Relaxed structures: Ga4Al3P7

In Ga4Al3P7, one P atom in 21 (site 3 of 3) was replaced by O, Ge or As. All runs used one cell of 42 atoms, in which the atoms and the lattice relaxed.

Ga4Al3P7 (R3), relaxed in r2SCAN (our DFT code):
{"group": "R3", "cell": {"a": 10.222, "c": 9.463}, "sites": [["Al", "9b", 0.1428, 0.7146, 0.4286], ["Ga", "3a", 0, 0, 0.4278], ["Ga", "9b", 0.0476, 0.2381, 0.0955], ["P", "3a", 0, 0, 0.1783], ["P", "9b", 0.0477, 0.2381, 0.8455], ["P", "9b", 0.1432, 0.7145, 0.1784]]}

Ga4Al3P7 (R3), relaxed in PBEsol (our DFT code):
{"group": "R3", "cell": {"a": 10.202, "c": 9.443}, "sites": [["Al", "9b", 0.1428, 0.7145, 0.4286], ["Ga", "3a", 0, 0, 0.4276], ["Ga", "9b", 0.0476, 0.238, 0.0956], ["P", "3a", 0, 0, 0.1782], ["P", "9b", 0.0478, 0.2384, 0.8458], ["P", "9b", 0.1435, 0.7147, 0.1782]]}

Ga4Al3P7 (R3), relaxed in vdW-DF2 (VASP):
{"group": "R3", "cell": {"a": 10.479, "c": 9.7}, "sites": [["Al", "9b", 0.1427, 0.7141, 0.4285], ["Ga", "3a", 0, 0, 0.43], ["Ga", "9b", 0.0477, 0.2386, 0.0948], ["P", "3a", 0, 0, 0.1793], ["P", "9b", 0.0469, 0.2358, 0.8432], ["P", "9b", 0.1401, 0.7124, 0.1804]]}

Ga4Al3P7 (R3), relaxed in r2SCAN+rVV10 (our DFT code):
{"group": "R3", "cell": {"a": 10.199, "c": 9.441}, "sites": [["Al", "9b", 0.1428, 0.7146, 0.4286], ["Ga", "3a", 0, 0, 0.4277], ["Ga", "9b", 0.0476, 0.2381, 0.0955], ["P", "3a", 0, 0, 0.1782], ["P", "9b", 0.0478, 0.2382, 0.8456], ["P", "9b", 0.1433, 0.7145, 0.1783]]}

Ga4Al3P7 (R3), relaxed in HISS (our DFT code):
{"group": "R3", "cell": {"a": 10.182, "c": 9.427}, "sites": [["Al", "9b", 0.1428, 0.7146, 0.4286], ["Ga", "3a", 0, 0, 0.4278], ["Ga", "9b", 0.0475, 0.238, 0.0955], ["P", "3a", 0, 0, 0.1782], ["P", "9b", 0.0478, 0.2383, 0.8456], ["P", "9b", 0.1434, 0.7146, 0.1783]]}

Ga4Al3P7 (R3), relaxed in HSE06 (our DFT code):
{"group": "R3", "cell": {"a": 10.234, "c": 9.475}, "sites": [["Al", "9b", 0.1428, 0.7144, 0.4285], ["Ga", "3a", 0, 0, 0.4283], ["Ga", "9b", 0.0476, 0.2381, 0.0954], ["P", "3a", 0, 0, 0.1785], ["P", "9b", 0.0476, 0.2378, 0.8452], ["P", "9b", 0.1428, 0.7142, 0.1786]]}

O substituting for P (site 3 of 3) in Ga4Al3P7 (R3), 1 in 21, spin-polarized, relaxed in r2SCAN (our DFT code):
{"group": "P3", "cell": {"a": 10.159, "c": 9.397}, "sites": [["Al", "3d", 0.1424, 0.429, 0.5706], ["Al", "3d", 0.2353, 0.0469, 0.2421], ["Al", "3d", 0.4783, 0.0921, 0.9049], ["Ga", "1a", 0, 0, 0.5958], ["Ga", "1b", "1/3", "2/3", 0.9046], ["Ga", "1c", "2/3", "1/3", 0.2386], ["Ga", "3d", 0.0425, 0.8261, 0.8966], ["Ga", "3d", 0.0945, 0.621, 0.234], ["Ga", "3d", 0.4286, 0.2852, 0.5719], ["O", "1a", 0, 0, 0.8212], ["P", "1b", "1/3", "2/3", 0.1538], ["P", "1c", "2/3", "1/3", 0.4887], ["P", "3d", 0.0465, 0.813, 0.1494], ["P", "3d", 0.0947, 0.62, 0.4857], ["P", "3d", 0.143, 0.4234, 0.8211], ["P", "3d", 0.2337, 0.0469, 0.4946], ["P", "3d", 0.4229, 0.2792, 0.8219], ["P", "3d", 0.4748, 0.0949, 0.1562]]}

O substituting for P (site 3 of 3) in Ga4Al3P7 (R3), 1 in 21, spin-polarized, relaxed in PBEsol (our DFT code):
{"group": "P3", "cell": {"a": 10.138, "c": 9.377}, "sites": [["Al", "3d", 0.1424, 0.4293, 0.5704], ["Al", "3d", 0.2349, 0.0468, 0.2426], ["Al", "3d", 0.4784, 0.0918, 0.9049], ["Ga", "1a", 0, 0, 0.5966], ["Ga", "1b", "1/3", "2/3", 0.9049], ["Ga", "1c", "2/3", "1/3", 0.2386], ["Ga", "3d", 0.0424, 0.8263, 0.8963], ["Ga", "3d", 0.0944, 0.621, 0.2336], ["Ga", "3d", 0.4288, 0.2853, 0.572], ["O", "1a", 0, 0, 0.8213], ["P", "1b", "1/3", "2/3", 0.154], ["P", "1c", "2/3", "1/3", 0.4886], ["P", "3d", 0.0465, 0.8129, 0.1488], ["P", "3d", 0.0943, 0.6201, 0.4851], ["P", "3d", 0.1436, 0.4235, 0.8213], ["P", "3d", 0.2334, 0.047, 0.4953], ["P", "3d", 0.4225, 0.2788, 0.8219], ["P", "3d", 0.4747, 0.0949, 0.1565]]}

O substituting for P (site 3 of 3) in Ga4Al3P7 (R3), 1 in 21, spin-polarized, relaxed in vdW-DF2 (VASP):
{"group": "P3", "cell": {"a": 10.438, "c": 9.648}, "sites": [["Al", "3d", 0.1422, 0.4294, 0.5707], ["Al", "3d", 0.2357, 0.0469, 0.2412], ["Al", "3d", 0.4778, 0.0932, 0.9054], ["Ga", "1a", 0, 0, 0.5905], ["Ga", "1b", "1/3", "2/3", 0.9031], ["Ga", "1c", "2/3", "1/3", 0.2371], ["Ga", "3d", 0.0435, 0.8244, 0.8973], ["Ga", "3d", 0.0942, 0.6205, 0.2355], ["Ga", "3d", 0.4285, 0.2856, 0.5727], ["O", "1a", 0, 0, 0.8173], ["P", "1b", "1/3", "2/3", 0.1531], ["P", "1c", "2/3", "1/3", 0.4877], ["P", "3d", 0.0461, 0.8144, 0.1531], ["P", "3d", 0.0974, 0.621, 0.4887], ["P", "3d", 0.139, 0.4238, 0.8187], ["P", "3d", 0.2368, 0.0455, 0.4918], ["P", "3d", 0.4268, 0.2812, 0.824], ["P", "3d", 0.4725, 0.0941, 0.1545]]}

O substituting for P (site 3 of 3) in Ga4Al3P7 (R3), 1 in 21, spin-polarized, relaxed in r2SCAN+rVV10 (our DFT code):
{"group": "P3", "cell": {"a": 10.134, "c": 9.374}, "sites": [["Al", "3d", 0.1424, 0.4291, 0.5705], ["Al", "3d", 0.2352, 0.0469, 0.2423], ["Al", "3d", 0.4784, 0.0919, 0.9049], ["Ga", "1a", 0, 0, 0.5964], ["Ga", "1b", "1/3", "2/3", 0.9047], ["Ga", "1c", "2/3", "1/3", 0.2387], ["Ga", "3d", 0.0424, 0.8264, 0.8964], ["Ga", "3d", 0.0944, 0.6211, 0.2337], ["Ga", "3d", 0.4287, 0.2852, 0.5719], ["O", "1a", 0, 0, 0.8213], ["P", "1b", "1/3", "2/3", 0.1539], ["P", "1c", "2/3", "1/3", 0.4887], ["P", "3d", 0.0465, 0.813, 0.1491], ["P", "3d", 0.0945, 0.62, 0.4854], ["P", "3d", 0.1432, 0.4234, 0.8211], ["P", "3d", 0.2335, 0.0469, 0.4949], ["P", "3d", 0.4227, 0.279, 0.8219], ["P", "3d", 0.4748, 0.0949, 0.1564]]}

Ge substituting for P (site 3 of 3) in Ga4Al3P7 (R3), 1 in 21, relaxed in r2SCAN (our DFT code):
{"group": "P3", "cell": {"a": 10.248, "c": 9.477}, "sites": [["Al", "3d", 0.1427, 0.4275, 0.572], ["Al", "3d", 0.239, 0.0483, 0.2362], ["Al", "3d", 0.4748, 0.096, 0.9043], ["Ga", "1a", 0, 0, 0.5677], ["Ga", "1b", "1/3", "2/3", 0.9056], ["Ga", "1c", "2/3", "1/3", 0.2388], ["Ga", "3d", 0.0486, 0.8067, 0.9052], ["Ga", "3d", 0.0954, 0.6182, 0.2394], ["Ga", "3d", 0.4285, 0.2858, 0.5712], ["Ge", "1a", 0, 0, 0.8224], ["P", "1b", "1/3", "2/3", 0.1555], ["P", "1c", "2/3", "1/3", 0.4883], ["P", "3d", 0.0485, 0.8082, 0.1558], ["P", "3d", 0.0953, 0.6185, 0.489], ["P", "3d", 0.1434, 0.4305, 0.8222], ["P", "3d", 0.239, 0.0483, 0.4862], ["P", "3d", 0.4304, 0.2882, 0.8212], ["P", "3d", 0.4772, 0.0956, 0.1545]]}

Ge substituting for P (site 3 of 3) in Ga4Al3P7 (R3), 1 in 21, relaxed in PBEsol (our DFT code):
{"group": "P3", "cell": {"a": 10.228, "c": 9.456}, "sites": [["Al", "3d", 0.1426, 0.4273, 0.5721], ["Al", "3d", 0.239, 0.0484, 0.2359], ["Al", "3d", 0.4747, 0.0963, 0.9042], ["Ga", "1a", 0, 0, 0.5676], ["Ga", "1b", "1/3", "2/3", 0.9057], ["Ga", "1c", "2/3", "1/3", 0.2391], ["Ga", "3d", 0.0488, 0.8067, 0.9052], ["Ga", "3d", 0.0955, 0.6181, 0.2395], ["Ga", "3d", 0.4286, 0.2858, 0.5711], ["Ge", "1a", 0, 0, 0.8224], ["P", "1b", "1/3", "2/3", 0.1556], ["P", "1c", "2/3", "1/3", 0.4885], ["P", "3d", 0.0487, 0.8079, 0.1556], ["P", "3d", 0.0951, 0.6184, 0.489], ["P", "3d", 0.1436, 0.4306, 0.8225], ["P", "3d", 0.2389, 0.0486, 0.4862], ["P", "3d", 0.4301, 0.2885, 0.821], ["P", "3d", 0.4776, 0.0957, 0.1546]]}

Ge substituting for P (site 3 of 3) in Ga4Al3P7 (R3), 1 in 21, relaxed in vdW-DF2 (VASP):
{"group": "P3", "cell": {"a": 10.512, "c": 9.726}, "sites": [["Al", "3d", 0.1425, 0.4281, 0.5719], ["Al", "3d", 0.2388, 0.0479, 0.2366], ["Al", "3d", 0.475, 0.0963, 0.9043], ["Ga", "1a", 0, 0, 0.5655], ["Ga", "1b", "1/3", "2/3", 0.9033], ["Ga", "1c", "2/3", "1/3", 0.2365], ["Ga", "3d", 0.0488, 0.8062, 0.9062], ["Ga", "3d", 0.0949, 0.618, 0.2401], ["Ga", "3d", 0.4281, 0.2856, 0.5718], ["Ge", "1a", 0, 0, 0.8212], ["P", "1b", "1/3", "2/3", 0.1544], ["P", "1c", "2/3", "1/3", 0.487], ["P", "3d", 0.0476, 0.8097, 0.1584], ["P", "3d", 0.0977, 0.6195, 0.4912], ["P", "3d", 0.1403, 0.4297, 0.8201], ["P", "3d", 0.2401, 0.046, 0.4841], ["P", "3d", 0.4329, 0.2889, 0.8235], ["P", "3d", 0.474, 0.0946, 0.1524]]}

Ge substituting for P (site 3 of 3) in Ga4Al3P7 (R3), 1 in 21, relaxed in r2SCAN+rVV10 (our DFT code):
{"group": "P3", "cell": {"a": 10.224, "c": 9.454}, "sites": [["Al", "3d", 0.1427, 0.4274, 0.572], ["Al", "3d", 0.239, 0.0484, 0.2361], ["Al", "3d", 0.4748, 0.096, 0.9043], ["Ga", "1a", 0, 0, 0.5679], ["Ga", "1b", "1/3", "2/3", 0.9057], ["Ga", "1c", "2/3", "1/3", 0.239], ["Ga", "3d", 0.0486, 0.8067, 0.9052], ["Ga", "3d", 0.0954, 0.6182, 0.2394], ["Ga", "3d", 0.4285, 0.2858, 0.5711], ["Ge", "1a", 0, 0, 0.8225], ["P", "1b", "1/3", "2/3", 0.1556], ["P", "1c", "2/3", "1/3", 0.4884], ["P", "3d", 0.0486, 0.8081, 0.1557], ["P", "3d", 0.0952, 0.6185, 0.4889], ["P", "3d", 0.1435, 0.4306, 0.8223], ["P", "3d", 0.2389, 0.0484, 0.4862], ["P", "3d", 0.4303, 0.2882, 0.8211], ["P", "3d", 0.4773, 0.0957, 0.1546]]}

Ge substituting for P (site 3 of 3) in Ga4Al3P7 (R3), 1 in 21, relaxed in HSE06 (our DFT code):
{"group": "P3", "cell": {"a": 10.26, "c": 9.496}, "sites": [["Al", "3d", 0.1428, 0.4277, 0.572], ["Al", "3d", 0.2389, 0.0482, 0.2362], ["Al", "3d", 0.4749, 0.0962, 0.9045], ["Ga", "1a", 0, 0, 0.5661], ["Ga", "1b", "1/3", "2/3", 0.9054], ["Ga", "1c", "2/3", "1/3", 0.2384], ["Ga", "3d", 0.0488, 0.8059, 0.9057], ["Ga", "3d", 0.0954, 0.6181, 0.2396], ["Ga", "3d", 0.4286, 0.2858, 0.5712], ["Ge", "1a", 0, 0, 0.8223], ["P", "1b", "1/3", "2/3", 0.1553], ["P", "1c", "2/3", "1/3", 0.488], ["P", "3d", 0.0483, 0.8083, 0.1564], ["P", "3d", 0.0956, 0.6186, 0.4893], ["P", "3d", 0.1429, 0.4304, 0.8218], ["P", "3d", 0.2393, 0.048, 0.486], ["P", "3d", 0.4309, 0.2884, 0.8213], ["P", "3d", 0.4767, 0.0955, 0.1542]]}

As substituting for P (site 3 of 3) in Ga4Al3P7 (R3), 1 in 21, relaxed in r2SCAN (our DFT code):
{"group": "P3", "cell": {"a": 10.241, "c": 9.479}, "sites": [["Al", "3d", 0.143, 0.428, 0.5718], ["Al", "3d", 0.2393, 0.0482, 0.2371], ["Al", "3d", 0.4757, 0.0957, 0.9047], ["As", "1a", 0, 0, 0.8217], ["Ga", "1a", 0, 0, 0.5655], ["Ga", "1b", "1/3", "2/3", 0.9057], ["Ga", "1c", "2/3", "1/3", 0.2388], ["Ga", "3d", 0.049, 0.8046, 0.9067], ["Ga", "3d", 0.0954, 0.6187, 0.2389], ["Ga", "3d", 0.4286, 0.286, 0.5709], ["P", "1b", "1/3", "2/3", 0.1554], ["P", "1c", "2/3", "1/3", 0.4883], ["P", "3d", 0.048, 0.8088, 0.1558], ["P", "3d", 0.0953, 0.6186, 0.4885], ["P", "3d", 0.1431, 0.4299, 0.8218], ["P", "3d", 0.239, 0.048, 0.4867], ["P", "3d", 0.43, 0.2871, 0.8208], ["P", "3d", 0.4771, 0.0955, 0.1545]]}

As substituting for P (site 3 of 3) in Ga4Al3P7 (R3), 1 in 21, relaxed in PBEsol (our DFT code):
{"group": "P3", "cell": {"a": 10.221, "c": 9.46}, "sites": [["Al", "3d", 0.143, 0.428, 0.5718], ["Al", "3d", 0.2394, 0.0482, 0.237], ["Al", "3d", 0.4757, 0.0958, 0.9047], ["As", "1a", 0, 0, 0.8218], ["Ga", "1a", 0, 0, 0.5653], ["Ga", "1b", "1/3", "2/3", 0.9059], ["Ga", "1c", "2/3", "1/3", 0.2391], ["Ga", "3d", 0.049, 0.8045, 0.9068], ["Ga", "3d", 0.0956, 0.6187, 0.2389], ["Ga", "3d", 0.4287, 0.286, 0.5708], ["P", "1b", "1/3", "2/3", 0.1554], ["P", "1c", "2/3", "1/3", 0.4884], ["P", "3d", 0.0481, 0.8086, 0.1557], ["P", "3d", 0.0951, 0.6185, 0.4883], ["P", "3d", 0.1433, 0.4301, 0.8221], ["P", "3d", 0.239, 0.0483, 0.4868], ["P", "3d", 0.4298, 0.2872, 0.8205], ["P", "3d", 0.4775, 0.0956, 0.1547]]}

As substituting for P (site 3 of 3) in Ga4Al3P7 (R3), 1 in 21, relaxed in vdW-DF2 (VASP):
{"group": "P3", "cell": {"a": 10.503, "c": 9.724}, "sites": [["Al", "3d", 0.1428, 0.4284, 0.5718], ["Al", "3d", 0.2391, 0.0477, 0.2371], ["Al", "3d", 0.4755, 0.096, 0.9048], ["As", "1a", 0, 0, 0.8205], ["Ga", "1a", 0, 0, 0.5625], ["Ga", "1b", "1/3", "2/3", 0.9035], ["Ga", "1c", "2/3", "1/3", 0.2367], ["Ga", "3d", 0.0494, 0.8038, 0.9076], ["Ga", "3d", 0.095, 0.6185, 0.2397], ["Ga", "3d", 0.4281, 0.2858, 0.5717], ["P", "1b", "1/3", "2/3", 0.1543], ["P", "1c", "2/3", "1/3", 0.4872], ["P", "3d", 0.0473, 0.8103, 0.1581], ["P", "3d", 0.0977, 0.6194, 0.4908], ["P", "3d", 0.1401, 0.4291, 0.8198], ["P", "3d", 0.2401, 0.0459, 0.4845], ["P", "3d", 0.4326, 0.2882, 0.8232], ["P", "3d", 0.4739, 0.0946, 0.1525]]}

As substituting for P (site 3 of 3) in Ga4Al3P7 (R3), 1 in 21, relaxed in r2SCAN+rVV10 (our DFT code):
{"group": "P3", "cell": {"a": 10.217, "c": 9.457}, "sites": [["Al", "3d", 0.143, 0.428, 0.5718], ["Al", "3d", 0.2393, 0.0482, 0.2371], ["Al", "3d", 0.4757, 0.0957, 0.9047], ["As", "1a", 0, 0, 0.8218], ["Ga", "1a", 0, 0, 0.5656], ["Ga", "1b", "1/3", "2/3", 0.9058], ["Ga", "1c", "2/3", "1/3", 0.239], ["Ga", "3d", 0.049, 0.8046, 0.9067], ["Ga", "3d", 0.0955, 0.6187, 0.2388], ["Ga", "3d", 0.4286, 0.286, 0.5709], ["P", "1b", "1/3", "2/3", 0.1554], ["P", "1c", "2/3", "1/3", 0.4884], ["P", "3d", 0.0481, 0.8088, 0.1557], ["P", "3d", 0.0952, 0.6185, 0.4884], ["P", "3d", 0.1432, 0.43, 0.8219], ["P", "3d", 0.239, 0.0481, 0.4868], ["P", "3d", 0.4299, 0.2871, 0.8207], ["P", "3d", 0.4772, 0.0956, 0.1546]]}

As substituting for P (site 3 of 3) in Ga4Al3P7 (R3), 1 in 21, relaxed in HISS (our DFT code):
{"group": "P3", "cell": {"a": 10.2, "c": 9.443}, "sites": [["Al", "3d", 0.143, 0.428, 0.5718], ["Al", "3d", 0.2393, 0.0482, 0.2371], ["Al", "3d", 0.4757, 0.0957, 0.9047], ["As", "1a", 0, 0, 0.8217], ["Ga", "1a", 0, 0, 0.5655], ["Ga", "1b", "1/3", "2/3", 0.9057], ["Ga", "1c", "2/3", "1/3", 0.2389], ["Ga", "3d", 0.0489, 0.8047, 0.9066], ["Ga", "3d", 0.0955, 0.6187, 0.2388], ["Ga", "3d", 0.4287, 0.286, 0.5709], ["P", "1b", "1/3", "2/3", 0.1554], ["P", "1c", "2/3", "1/3", 0.4883], ["P", "3d", 0.0481, 0.8087, 0.1557], ["P", "3d", 0.0952, 0.6185, 0.4883], ["P", "3d", 0.1433, 0.43, 0.8219], ["P", "3d", 0.239, 0.0482, 0.4868], ["P", "3d", 0.4299, 0.2871, 0.8207], ["P", "3d", 0.4772, 0.0956, 0.1547]]}

As substituting for P (site 3 of 3) in Ga4Al3P7 (R3), 1 in 21, relaxed in HSE06 (our DFT code):
{"group": "P3", "cell": {"a": 10.253, "c": 9.492}, "sites": [["Al", "3d", 0.143, 0.4282, 0.5718], ["Al", "3d", 0.2391, 0.048, 0.2371], ["Al", "3d", 0.4757, 0.0958, 0.9047], ["As", "1a", 0, 0, 0.8215], ["Ga", "1a", 0, 0, 0.5649], ["Ga", "1b", "1/3", "2/3", 0.9052], ["Ga", "1c", "2/3", "1/3", 0.2384], ["Ga", "3d", 0.049, 0.8046, 0.9068], ["Ga", "3d", 0.0954, 0.6186, 0.239], ["Ga", "3d", 0.4286, 0.286, 0.571], ["P", "1b", "1/3", "2/3", 0.1552], ["P", "1c", "2/3", "1/3", 0.4881], ["P", "3d", 0.0479, 0.809, 0.1561], ["P", "3d", 0.0956, 0.6187, 0.4888], ["P", "3d", 0.1427, 0.4298, 0.8216], ["P", "3d", 0.2392, 0.0478, 0.4865], ["P", "3d", 0.4303, 0.2873, 0.8211], ["P", "3d", 0.4766, 0.0954, 0.1543]]}
